Relaxed structures: TaB2

In TaB2, every B atom was replaced by C, Al or Ga. Each began in the structure of TaB2, and the atoms and the lattice relaxed within its symmetry.

TaC2 (P6/mmm), unstable to distortion according to a learned potential, relaxed in PBEsol (VASP):
{"group": "P6/mmm", "cell": {"a": 3.19, "c": 3.037}, "sites": [["C", "2d", "1/3", "2/3", 0.5], ["Ta", "1a", 0, 0, 0]]}

TaAl2 (P6/mmm), relaxed in PBEsol (VASP):
{"group": "P6/mmm", "cell": {"a": 4.471, "c": 2.765}, "sites": [["Al", "2d", "1/3", "2/3", 0.5], ["Ta", "1a", 0, 0, 0]]}

TaGa2 (P6/mmm), relaxed in PBEsol (VASP):
{"group": "P6/mmm", "cell": {"a": 4.466, "c": 2.726}, "sites": [["Ga", "2d", "1/3", "2/3", 0.5], ["Ta", "1a", 0, 0, 0]]}

TaC2 (P6/mmm), held on the lattice of TaB2, relaxed in PBEsol (VASP):
{"group": "P6/mmm", "cell": {"a": 3.088, "c": 3.288}, "sites": [["C", "2d", "1/3", "2/3", 0.5], ["Ta", "1a", 0, 0, 0]]}
